Relaxed structures: Hf3TaS4Se4

One point defect at a time was put into Hf3TaS4Se4: Se-on-S antisite (site 2 of 4); Se vacancy (site 1 of 4); Se vacancy (site 4 of 4). The perfect cell has 24 atoms. Its lattice was held, and the atoms relaxed.

Hf3TaS4Se4 (Cm), relaxed in r2SCAN+D3(BJ):
{"group": "Cm", "cell": {"a": 25.115, "b": 3.613, "c": 6.274, "beta": 104.28}, "sites": [["Hf", "2a", 0.2512, 0, 0.2511], ["Hf", "2a", 0.4953, 0, 0.4953], ["Hf", "2a", 0.4964, 0.5, 0.9967], ["S", "2a", 0.1935, 0, 0.5333], ["S", "2a", 0.3089, 0, 0.969], ["S", "2a", 0.4372, 0.5, 0.2698], ["S", "2a", 0.4378, 0, 0.7731], ["Se", "2a", 0.0627, 0, 0.7272], ["Se", "2a", 0.0633, 0.5, 0.2308], ["Se", "2a", 0.1847, 0.5, 0.0107], ["Se", "2a", 0.3176, 0.5, 0.4916], ["Ta", "2a", 0.2512, 0.5, 0.7512]]}

Hf3TaS4Se4 (Cm), relaxed in rVV10:
{"group": "Cm", "cell": {"a": 25.115, "b": 3.655, "c": 6.349, "beta": 104.45}, "sites": [["Hf", "2a", 0.2513, 0, 0.2513], ["Hf", "2a", 0.4948, 0, 0.4947], ["Hf", "2a", 0.4962, 0.5, 0.9965], ["S", "2a", 0.1927, 0, 0.5325], ["S", "2a", 0.3099, 0, 0.9701], ["S", "2a", 0.4362, 0.5, 0.2684], ["S", "2a", 0.4369, 0, 0.7724], ["Se", "2a", 0.0638, 0, 0.7278], ["Se", "2a", 0.0645, 0.5, 0.2324], ["Se", "2a", 0.1834, 0.5, 0.0098], ["Se", "2a", 0.3191, 0.5, 0.4928], ["Ta", "2a", 0.2513, 0.5, 0.7513]]}

A neutral Se-on-S antisite (site 2 of 4) in Hf3TaS4Se4 (Cm), 24-atom cell, relaxed in r2SCAN+D3(BJ):
24
Lattice="0 7.2254 0 1.57 3.6127 -6.0745 -12.5575 -1.8064 -0.0474" pbc="T T T"
Se -6.373 3.61 -6.057
Hf 1.515 3.599 -6.065
Se -6.373 7.229 -6.058
Hf 1.516 7.239 -6.065
Se -9.742 3.612 -4.695
Se -9.726 7.225 -4.688
Hf -5.09 5.419 -4.593
Hf -5.079 9.032 -4.589
S -0.407 3.612 -4.421
S -0.407 7.226 -4.421
Hf 0.708 1.806 -3.058
Se -3.793 3.619 -3.126
Se -3.793 7.219 -3.126
Hf 0.689 5.419 -3.048
S -6.971 1.807 -2.881
S -6.977 5.419 -2.88
Se -10.539 1.804 -1.679
Se -10.539 5.421 -1.679
Ta -5.866 3.614 -1.553
Ta -5.866 7.224 -1.552
Se -1.351 1.806 -1.402
S -1.183 5.419 -1.362
S -4.763 1.807 -0.222
S -4.756 5.419 -0.223

A neutral Se-on-S antisite (site 2 of 4) in Hf3TaS4Se4 (Cm), 24-atom cell, relaxed in rVV10:
24
Lattice="0 7.3099 0 1.5887 3.6549 -6.1468 -12.5573 -1.8275 -0.0093" pbc="T T T"
Hf 1.533 3.64 -6.135
Se -6.386 3.652 -6.112
Se -6.386 7.314 -6.112
Hf 1.534 7.324 -6.135
Se -9.699 3.654 -4.706
Se -9.681 7.31 -4.699
Hf -5.076 5.483 -4.63
Hf -5.063 9.138 -4.624
S -0.417 3.654 -4.476
S -0.417 7.311 -4.477
Hf 0.708 1.827 -3.096
Se -3.75 3.663 -3.144
Hf 0.684 5.482 -3.087
Se -3.751 7.302 -3.144
S -6.981 1.828 -2.897
S -6.988 5.483 -2.896
Se -10.507 1.825 -1.661
Se -10.508 5.484 -1.661
Ta -5.86 3.657 -1.552
Ta -5.859 7.309 -1.551
Se -1.379 1.827 -1.418
S -1.199 5.482 -1.377
S -4.741 1.828 -0.205
S -4.733 5.483 -0.205

A neutral Se vacancy (site 1 of 4) in Hf3TaS4Se4 (Cm), 24-atom cell, relaxed in r2SCAN+D3(BJ):
23
Lattice="0 7.2254 0 1.57 3.6127 -6.0745 -12.5575 -1.8064 -0.0474" pbc="T T T"
Se -6.374 3.612 -6.059
Se -6.344 7.226 -6.02
Se -9.78 3.607 -4.717
Se -9.779 7.231 -4.717
Hf -5.044 1.864 -4.559
Hf -5.045 5.361 -4.559
S -0.46 3.613 -4.436
S -0.441 7.225 -4.441
Hf 0.661 1.807 -3.066
Hf 0.661 5.419 -3.067
Se -3.771 7.225 -3.139
S -6.916 1.775 -2.862
S -6.917 5.451 -2.862
Se -10.565 1.806 -1.698
Se -10.576 5.419 -1.694
Ta -5.841 0 -1.476
Ta -5.917 3.612 -1.523
S -1.227 1.814 -1.39
S -1.226 5.412 -1.389
S -4.718 1.857 -0.237
S -4.717 5.369 -0.237
Hf -0.12 0 -0.026
Hf -0.098 3.613 -0.022

A neutral Se vacancy (site 1 of 4) in Hf3TaS4Se4 (Cm), 24-atom cell, relaxed in rVV10:
23
Lattice="0 7.3099 0 1.5887 3.6549 -6.1468 -12.5573 -1.8275 -0.0093" pbc="T T T"
Se -6.387 3.655 -6.112
Se -6.356 7.311 -6.066
Se -9.737 3.649 -4.732
Se -9.736 7.316 -4.733
Hf -5.022 1.886 -4.594
Hf -5.023 5.424 -4.594
S -0.471 3.655 -4.493
S -0.45 7.31 -4.5
Se -3.73 7.31 -3.154
Hf 0.661 1.828 -3.106
Hf 0.659 5.482 -3.108
S -6.919 1.805 -2.879
S -6.92 5.505 -2.879
Se -10.532 1.828 -1.682
Se -10.545 5.482 -1.677
Ta -5.841 0 -1.483
Ta -5.91 3.655 -1.496
S -1.244 1.836 -1.409
S -1.244 5.474 -1.408
S -4.693 1.873 -0.213
S -4.692 5.437 -0.213
Hf -0.127 0 -0.03
Hf -0.103 3.655 -0.025

A neutral Se vacancy (site 4 of 4) in Hf3TaS4Se4 (Cm), 24-atom cell, relaxed in r2SCAN+D3(BJ):
23
Lattice="0 7.2254 0 1.57 3.6127 -6.0745 -12.5575 -1.8064 -0.0474" pbc="T T T"
Se -6.372 3.623 -6.069
Hf 1.501 3.612 -6.069
Se -6.372 7.215 -6.069
Se -9.759 3.626 -4.675
Se -9.758 7.212 -4.675
Hf -5.07 5.419 -4.595
Hf -5.092 9.032 -4.6
S -0.417 3.612 -4.433
S -0.411 7.225 -4.411
Se -3.785 3.607 -3.133
Se -3.784 7.231 -3.132
Hf 0.653 1.831 -3.035
Hf 0.652 5.394 -3.035
S -6.972 1.806 -2.882
S -6.961 5.419 -2.886
Se -10.547 5.419 -1.688
Ta -5.857 3.613 -1.556
Ta -5.857 7.225 -1.557
S -1.198 1.791 -1.349
S -1.199 5.434 -1.349
S -4.745 1.807 -0.228
S -4.755 5.419 -0.224
Hf -0.103 3.613 -0.024

A neutral Se vacancy (site 4 of 4) in Hf3TaS4Se4 (Cm), 24-atom cell, relaxed in rVV10:
23
Lattice="0 7.3099 0 1.5887 3.6549 -6.1468 -12.5573 -1.8275 -0.0093" pbc="T T T"
Se -6.39 3.669 -6.126
Hf 1.527 3.655 -6.141
Se -6.39 7.297 -6.125
Se -9.709 3.665 -4.687
Se -9.709 7.299 -4.687
Hf -5.056 5.482 -4.63
Hf -5.085 9.138 -4.636
S -0.424 3.654 -4.479
S -0.409 7.31 -4.462
Se -3.746 3.648 -3.15
Hf 0.659 1.842 -3.081
Hf 0.658 5.467 -3.081
Se -3.743 7.317 -3.149
S -6.988 1.827 -2.898
S -6.974 5.483 -2.902
Se -10.509 5.482 -1.667
Ta -5.856 3.656 -1.556
Ta -5.854 7.31 -1.554
S -1.207 1.821 -1.369
S -1.209 5.488 -1.37
S -4.724 1.828 -0.21
S -4.737 5.482 -0.205
Hf -0.109 3.655 -0.009
